Relaxed structures: Fe3Ir

In Fe3Ir, one Fe atom in 24 (next to 8 Fe) was replaced by Al, Mn or Co. All runs used one cell of 32 atoms, in which the atoms and the lattice relaxed.

Fe3Ir (Fm-3m), spin-polarized, relaxed in r2SCAN+rVV10:
{"group": "Fm-3m", "cell": {"a": 5.862}, "sites": [["Fe", "4a", 0, 0, 0], ["Fe", "8c", 0.25, 0.25, 0.25], ["Ir", "4b", 0, 0, 0.5]]}

Al substituting for Fe (next to 8 Fe) in Fe3Ir (Fm-3m), 1 in 24, spin-polarized, relaxed in r2SCAN:
{"group": "Fm-3m", "cell": {"a": 11.783}, "sites": [["Al", "4a", 0, 0, 0], ["Fe", "4b", 0, 0, 0.5], ["Fe", "24d", 0, 0.25, 0.25], ["Fe", "32f", 0.1245, 0.1245, 0.3755], ["Fe", "32f", 0.1272, 0.1272, 0.1272], ["Ir", "8c", 0.25, 0.25, 0.25], ["Ir", "24e", 0, 0, 0.2475]]}

Al substituting for Fe (next to 8 Fe) in Fe3Ir (Fm-3m), 1 in 24, spin-polarized, relaxed in PBEsol:
{"group": "Fm-3m", "cell": {"a": 11.619}, "sites": [["Al", "4a", 0, 0, 0], ["Fe", "4b", 0, 0, 0.5], ["Fe", "24d", 0, 0.25, 0.25], ["Fe", "32f", 0.1244, 0.1244, 0.3756], ["Fe", "32f", 0.1273, 0.1273, 0.1273], ["Ir", "8c", 0.25, 0.25, 0.25], ["Ir", "24e", 0, 0, 0.2483]]}

Al substituting for Fe (next to 8 Fe) in Fe3Ir (Fm-3m), 1 in 24, spin-polarized, relaxed in r2SCAN+rVV10:
{"group": "Fm-3m", "cell": {"a": 11.743}, "sites": [["Al", "4a", 0, 0, 0], ["Fe", "4b", 0, 0, 0.5], ["Fe", "24d", 0, 0.25, 0.25], ["Fe", "32f", 0.1245, 0.1245, 0.3755], ["Fe", "32f", 0.1272, 0.1272, 0.1272], ["Ir", "8c", 0.25, 0.25, 0.25], ["Ir", "24e", 0, 0, 0.2476]]}

Mn substituting for Fe (next to 8 Fe) in Fe3Ir (Fm-3m), 1 in 24, spin-polarized, relaxed in r2SCAN:
{"group": "Fm-3m", "cell": {"a": 11.783}, "sites": [["Fe", "4b", 0, 0, 0.5], ["Fe", "24d", 0, 0.25, 0.25], ["Fe", "32f", 0.1245, 0.1245, 0.3755], ["Fe", "32f", 0.1269, 0.1269, 0.1269], ["Ir", "8c", 0.25, 0.25, 0.25], ["Ir", "24e", 0, 0, 0.2488], ["Mn", "4a", 0, 0, 0]]}

Mn substituting for Fe (next to 8 Fe) in Fe3Ir (Fm-3m), 1 in 24, spin-polarized, relaxed in PBEsol:
{"group": "Fm-3m", "cell": {"a": 11.598}, "sites": [["Fe", "4b", 0, 0, 0.5], ["Fe", "24d", 0, 0.25, 0.25], ["Fe", "32f", 0.1248, 0.1248, 0.3752], ["Fe", "32f", 0.1251, 0.1251, 0.1251], ["Ir", "8c", 0.25, 0.25, 0.25], ["Ir", "24e", 0, 0, 0.2498], ["Mn", "4a", 0, 0, 0]]}

Mn substituting for Fe (next to 8 Fe) in Fe3Ir (Fm-3m), 1 in 24, spin-polarized, relaxed in r2SCAN+rVV10:
{"group": "Fm-3m", "cell": {"a": 11.744}, "sites": [["Fe", "4b", 0, 0, 0.5], ["Fe", "24d", 0, 0.25, 0.25], ["Fe", "32f", 0.1246, 0.1246, 0.3754], ["Fe", "32f", 0.1267, 0.1267, 0.1267], ["Ir", "8c", 0.25, 0.25, 0.25], ["Ir", "24e", 0, 0, 0.2489], ["Mn", "4a", 0, 0, 0]]}

Co substituting for Fe (next to 8 Fe) in Fe3Ir (Fm-3m), 1 in 24, spin-polarized, relaxed in r2SCAN:
{"group": "Fm-3m", "cell": {"a": 11.761}, "sites": [["Co", "4a", 0, 0, 0], ["Fe", "4b", 0, 0, 0.5], ["Fe", "24d", 0, 0.25, 0.25], ["Fe", "32f", 0.1246, 0.1246, 0.1246], ["Fe", "32f", 0.1251, 0.1251, 0.3749], ["Ir", "8c", 0.25, 0.25, 0.25], ["Ir", "24e", 0, 0, 0.25]]}

Co substituting for Fe (next to 8 Fe) in Fe3Ir (Fm-3m), 1 in 24, spin-polarized, relaxed in PBEsol:
{"group": "Fm-3m", "cell": {"a": 11.61}, "sites": [["Co", "4a", 0, 0, 0], ["Fe", "4b", 0, 0, 0.5], ["Fe", "24d", 0, 0.25, 0.25], ["Fe", "32f", 0.1249, 0.1249, 0.3751], ["Fe", "32f", 0.1251, 0.1251, 0.1251], ["Ir", "8c", 0.25, 0.25, 0.25], ["Ir", "24e", 0, 0, 0.2496]]}

Co substituting for Fe (next to 8 Fe) in Fe3Ir (Fm-3m), 1 in 24, spin-polarized, relaxed in r2SCAN+rVV10:
{"group": "Fm-3m", "cell": {"a": 11.723}, "sites": [["Co", "4a", 0, 0, 0], ["Fe", "4b", 0, 0, 0.5], ["Fe", "24d", 0, 0.25, 0.25], ["Fe", "32f", 0.1246, 0.1246, 0.1246], ["Fe", "32f", 0.1251, 0.1251, 0.3749], ["Ir", "8c", 0.25, 0.25, 0.25], ["Ir", "24e", 0, 0, 0.25]]}
